Relaxed structures: Hf2ZrCN2

One point defect at a time was put into Hf2ZrCN2: N vacancy; Zr-on-Hf antisite; O interstitial. The perfect cell has 24 atoms. Its lattice was held, and the atoms relaxed.

Hf2ZrCN2 (P-3m1), relaxed in r2SCAN (VASP):
{"group": "P-3m1", "cell": {"a": 3.238, "c": 7.933}, "sites": [["C", "1b", 0, 0, 0.5], ["Hf", "2d", "1/3", "2/3", 0.3355], ["N", "2d", "1/3", "2/3", 0.8315], ["Zr", "1a", 0, 0, 0]]}

A neutral N vacancy in Hf2ZrCN2 (P-3m1), 24-atom cell, relaxed in r2SCAN (VASP):
{"group": "P3m1", "cell": {"a": 6.476, "c": 7.933}, "sites": [["C", "1c", "2/3", "1/3", 0.5027], ["C", "3d", 0.1663, 0.3327, 0.4997], ["Hf", "1a", 0, 0, 0.3382], ["Hf", "1b", "1/3", "2/3", 0.6653], ["Hf", "3d", 0.0005, 0.5002, 0.3345], ["Hf", "3d", 0.3411, 0.1706, 0.6628], ["N", "1b", "1/3", "2/3", 0.1677], ["N", "3d", 0.3343, 0.1671, 0.1694], ["N", "3d", 0.5001, 0.0002, 0.8304], ["Zr", "1c", "2/3", "1/3", 0.9967], ["Zr", "3d", 0.1696, 0.3392, 0.0024]]}

A neutral N vacancy in Hf2ZrCN2 (P-3m1), 24-atom cell, relaxed in PBEsol (VASP):
{"group": "P3m1", "cell": {"a": 6.439, "c": 7.884}, "sites": [["C", "1c", "2/3", "1/3", 0.5025], ["C", "3d", 0.1662, 0.3324, 0.5002], ["Hf", "1a", 0, 0, 0.3371], ["Hf", "1b", "1/3", "2/3", 0.6661], ["Hf", "3d", 0.0006, 0.5003, 0.3338], ["Hf", "3d", 0.3412, 0.1706, 0.6627], ["N", "1b", "1/3", "2/3", 0.1676], ["N", "3d", 0.3331, 0.1666, 0.1682], ["N", "3d", 0.5002, 0.0005, 0.8309], ["Zr", "1c", "2/3", "1/3", 0.997], ["Zr", "3d", 0.1706, 0.3411, 0.0034]]}

A neutral Zr-on-Hf antisite in Hf2ZrCN2 (P-3m1), 24-atom cell, relaxed in r2SCAN (VASP):
{"group": "P3m1", "cell": {"a": 6.476, "c": 7.933}, "sites": [["C", "1b", "1/3", "2/3", 0.4998], ["C", "3d", 0.3355, 0.1678, 0.4984], ["Hf", "1c", "2/3", "1/3", 0.3349], ["Hf", "3d", 0.1664, 0.3329, 0.3357], ["Hf", "3d", 0.5, 0, 0.6643], ["N", "1a", 0, 0, 0.1687], ["N", "1c", "2/3", "1/3", 0.8316], ["N", "3d", 0, 0.5, 0.168], ["N", "3d", 0.1693, 0.3385, 0.8336], ["Zr", "1a", 0, 0, 0.6657], ["Zr", "1b", "1/3", "2/3", 0.0003], ["Zr", "3d", 0.3327, 0.1664, 0.9996]]}

A neutral Zr-on-Hf antisite in Hf2ZrCN2 (P-3m1), 24-atom cell, relaxed in PBEsol (VASP):
{"group": "P3m1", "cell": {"a": 6.439, "c": 7.884}, "sites": [["C", "1b", "1/3", "2/3", 0.4999], ["C", "3d", 0.3351, 0.1676, 0.4986], ["Hf", "1c", "2/3", "1/3", 0.3342], ["Hf", "3d", 0, 0.5, 0.6651], ["Hf", "3d", 0.1665, 0.333, 0.3349], ["N", "1a", 0, 0, 0.1681], ["N", "1c", "2/3", "1/3", 0.832], ["N", "3d", 0.1688, 0.3376, 0.8338], ["N", "3d", 0.5, 0, 0.1677], ["Zr", "1a", 0, 0, 0.6661], ["Zr", "1b", "1/3", "2/3", 0.0004], ["Zr", "3d", 0.333, 0.1665, 0.9997]]}

A neutral O interstitial in Hf2ZrCN2 (P-3m1), 24-atom cell, relaxed in r2SCAN (VASP):
{"group": "P3m1", "cell": {"a": 6.476, "c": 7.933}, "sites": [["C", "1c", "2/3", "1/3", 0.5034], ["C", "3d", 0.1656, 0.3313, 0.4989], ["Hf", "1a", 0, 0, 0.3399], ["Hf", "1b", "1/3", "2/3", 0.6618], ["Hf", "3d", 0.3326, 0.1663, 0.6646], ["Hf", "3d", 0.5017, 0.0035, 0.3369], ["N", "1a", 0, 0, 0.8002], ["N", "1b", "1/3", "2/3", 0.1605], ["N", "3d", 0.0076, 0.5038, 0.8329], ["N", "3d", 0.3756, 0.1878, 0.1794], ["O", "1a", 0, 0, 0.0861], ["Zr", "1c", "2/3", "1/3", 0.0033], ["Zr", "3d", 0.1671, 0.3342, 0.9967]]}

A neutral O interstitial in Hf2ZrCN2 (P-3m1), 24-atom cell, relaxed in PBEsol (VASP):
{"group": "P3m1", "cell": {"a": 6.439, "c": 7.884}, "sites": [["C", "1c", "2/3", "1/3", 0.5028], ["C", "3d", 0.1657, 0.3315, 0.4994], ["Hf", "1a", 0, 0, 0.3401], ["Hf", "1b", "1/3", "2/3", 0.6626], ["Hf", "3d", 0.3328, 0.1664, 0.665], ["Hf", "3d", 0.5014, 0.0027, 0.3364], ["N", "1a", 0, 0, 0.8018], ["N", "1b", "1/3", "2/3", 0.1611], ["N", "3d", 0.0069, 0.5035, 0.8332], ["N", "3d", 0.3741, 0.1871, 0.1783], ["O", "1a", 0, 0, 0.0857], ["Zr", "1c", "2/3", "1/3", 0.0026], ["Zr", "3d", 0.1678, 0.3356, 0.9968]]}
